Relaxed structures: Sc3AlO6

One point defect at a time was put into Sc3AlO6: O vacancy (3-fold site); Sc vacancy (6-fold site); Al-on-Sc antisite (6-fold site). The perfect cell has 40 atoms. Its lattice was held, and the atoms relaxed.

Sc3AlO6 (C2/m), relaxed in r2SCAN:
{"group": "C2/m", "cell": {"a": 9.153, "b": 5.344, "c": 5.109, "beta": 121.78}, "sites": [["Al", "2b", 0, 0.5, 0], ["O", "4i", 0.2387, 0.5, 0.3923], ["O", "8j", 0.0812, 0.2588, 0.8457], ["Sc", "2c", 0, 0, 0.5], ["Sc", "4i", 0.248, 0, 0.2035]]}

A neutral O vacancy (3-fold site) in Sc3AlO6 (C2/m), 40-atom cell, relaxed in r2SCAN:
39
Lattice="-3.0393 -5.3442 4.107 -3.0393 5.3442 4.107 -3.387 0 -8.5032" pbc="T T T"
O -3.736 0 -4.676
Al -6.41 -2.659 -4.399
Al -6.41 2.659 -4.399
Al -1.923 0 -4.271
O -4.422 -2.69 -3.976
O -4.422 2.69 -3.976
O -6.615 -3.953 -3.075
O -6.614 -1.374 -3.067
Sc -4.977 0 -3.097
O -6.614 1.374 -3.067
O -6.615 3.953 -3.075
Sc -7.902 0 -2.254
O -4.532 -1.296 -1.466
O -4.532 1.296 -1.466
O -4.551 -4.068 -1.442
Sc -6.19 -2.657 -1.42
Sc -6.19 2.657 -1.42
O -4.551 4.068 -1.442
Sc -1.436 0 -1.333
O -6.716 0 -0.537
Al -4.675 0 -0.127
O -2.705 0 0.22
Sc -8.012 0 0.994
Sc -3.267 -2.728 1.117
Sc -3.267 2.728 1.117
O -4.972 -4.067 1.172
O -4.905 -1.291 1.177
O -4.905 1.291 1.177
O -4.972 4.067 1.172
Sc -6.244 -2.638 1.912
Sc -6.244 2.638 1.912
Sc -1.552 0 1.996
O -2.849 -3.969 2.789
O -2.812 -1.395 2.772
O -2.812 1.395 2.772
O -2.849 3.969 2.789
Sc -4.473 0 2.875
O -5.029 -2.567 3.674
O -5.029 2.567 3.674

A neutral O vacancy (3-fold site) in Sc3AlO6 (C2/m), 40-atom cell, relaxed in PBEsol:
39
Lattice="-3.0307 -5.3275 4.1007 -3.0307 5.3275 4.1007 -3.3663 0 -8.4821" pbc="T T T"
O -3.72 0 -4.67
Al -6.382 -2.645 -4.384
Al -6.382 2.645 -4.384
Al -1.902 0 -4.256
O -4.397 -2.676 -3.962
O -4.397 2.676 -3.962
O -6.585 -3.941 -3.059
Sc -4.95 0 -3.089
O -6.585 3.941 -3.059
O -6.588 -1.362 -3.049
O -6.588 1.362 -3.049
Sc -7.858 0 -2.22
O -4.517 -1.297 -1.464
O -4.517 1.297 -1.464
O -4.533 -4.052 -1.439
Sc -6.163 -2.655 -1.414
Sc -6.163 2.655 -1.414
O -4.533 4.052 -1.439
Sc -1.422 0 -1.338
O -6.696 0 -0.523
Al -4.654 0 -0.125
O -2.685 0 0.214
Sc -7.988 0 1.009
Sc -3.257 -2.728 1.117
Sc -3.257 2.728 1.117
O -4.957 -4.051 1.182
O -4.881 -1.287 1.186
O -4.881 1.287 1.186
O -4.957 4.051 1.182
Sc -6.221 -2.627 1.911
Sc -6.221 2.627 1.911
Sc -1.553 0 1.985
O -2.84 -3.957 2.783
O -2.807 -1.386 2.76
O -2.807 1.386 2.76
O -2.84 3.957 2.783
Sc -4.458 0 2.866
O -5.016 -2.535 3.67
O -5.016 2.535 3.67

A neutral Sc vacancy (6-fold site) in Sc3AlO6 (C2/m), 40-atom cell, spin-polarized, relaxed in r2SCAN:
{"group": "C2/m", "cell": {"a": 10.219, "b": 10.688, "c": 9.153, "beta": 121.78}, "sites": [["Al", "4e", 0.25, 0.25, 0], ["Al", "4i", 0.2318, 0.5, 0.4754], ["O", "4i", 0.0396, 0.5, 0.2584], ["O", "4i", 0.0694, 0, 0.305], ["O", "8j", 0.0488, 0.2274, 0.7595], ["O", "8j", 0.1666, 0.3702, 0.0725], ["O", "8j", 0.1709, 0.3766, 0.5754], ["O", "8j", 0.1819, 0.1329, 0.0868], ["O", "8j", 0.1832, 0.1199, 0.5995], ["Sc", "2b", 0, 0.5, 0], ["Sc", "4h", 0, 0.242, 0.5], ["Sc", "4i", 0.1534, 0, 0.7686], ["Sc", "4i", 0.1704, 0.5, 0.7605], ["Sc", "8j", 0.1498, 0.2423, 0.2434]]}

A neutral Sc vacancy (6-fold site) in Sc3AlO6 (C2/m), 40-atom cell, spin-polarized, relaxed in PBEsol:
{"group": "C2/m", "cell": {"a": 10.198, "b": 10.655, "c": 9.126, "beta": 121.89}, "sites": [["Al", "4e", 0.25, 0.25, 0], ["Al", "4i", 0.2305, 0.5, 0.4745], ["O", "4i", 0.0385, 0.5, 0.2568], ["O", "4i", 0.0692, 0, 0.3089], ["O", "8j", 0.0493, 0.2275, 0.7594], ["O", "8j", 0.1666, 0.37, 0.0739], ["O", "8j", 0.17, 0.3763, 0.5756], ["O", "8j", 0.1811, 0.1317, 0.0867], ["O", "8j", 0.1836, 0.1201, 0.6004], ["Sc", "2b", 0, 0.5, 0], ["Sc", "4h", 0, 0.2415, 0.5], ["Sc", "4i", 0.1525, 0, 0.7685], ["Sc", "4i", 0.1688, 0.5, 0.7596], ["Sc", "8j", 0.1493, 0.2409, 0.2434]]}

A neutral Al-on-Sc antisite (6-fold site) in Sc3AlO6 (C2/m), 40-atom cell, relaxed in r2SCAN:
{"group": "C2/m", "cell": {"a": 10.219, "b": 10.688, "c": 9.153, "beta": 121.78}, "sites": [["Al", "2a", 0, 0, 0], ["Al", "4e", 0.25, 0.25, 0], ["Al", "4i", 0.2261, 0.5, 0.4728], ["O", "4i", 0.0405, 0, 0.2278], ["O", "4i", 0.0447, 0.5, 0.2575], ["O", "8j", 0.0579, 0.2498, 0.762], ["O", "8j", 0.1618, 0.1249, 0.0731], ["O", "8j", 0.1718, 0.3691, 0.0814], ["O", "8j", 0.1734, 0.3806, 0.5813], ["O", "8j", 0.1758, 0.1206, 0.5813], ["Sc", "2b", 0, 0.5, 0], ["Sc", "4h", 0, 0.248, 0.5], ["Sc", "4i", 0.1461, 0, 0.7576], ["Sc", "4i", 0.1601, 0.5, 0.7573], ["Sc", "8j", 0.1435, 0.2405, 0.2479]]}

A neutral Al-on-Sc antisite (6-fold site) in Sc3AlO6 (C2/m), 40-atom cell, relaxed in PBEsol:
{"group": "C2/m", "cell": {"a": 10.198, "b": 10.655, "c": 9.126, "beta": 121.89}, "sites": [["Al", "2a", 0, 0, 0], ["Al", "4e", 0.25, 0.25, 0], ["Al", "4i", 0.2294, 0.5, 0.4769], ["O", "4i", 0.0426, 0, 0.2319], ["O", "4i", 0.0453, 0.5, 0.2576], ["O", "8j", 0.0574, 0.2502, 0.7615], ["O", "8j", 0.1617, 0.1247, 0.0733], ["O", "8j", 0.172, 0.3695, 0.0822], ["O", "8j", 0.1736, 0.3801, 0.5824], ["O", "8j", 0.1752, 0.121, 0.5817], ["Sc", "2b", 0, 0.5, 0], ["Sc", "4h", 0, 0.2483, 0.5], ["Sc", "4i", 0.1462, 0, 0.7568], ["Sc", "4i", 0.1593, 0.5, 0.7573], ["Sc", "8j", 0.1439, 0.2415, 0.2481]]}
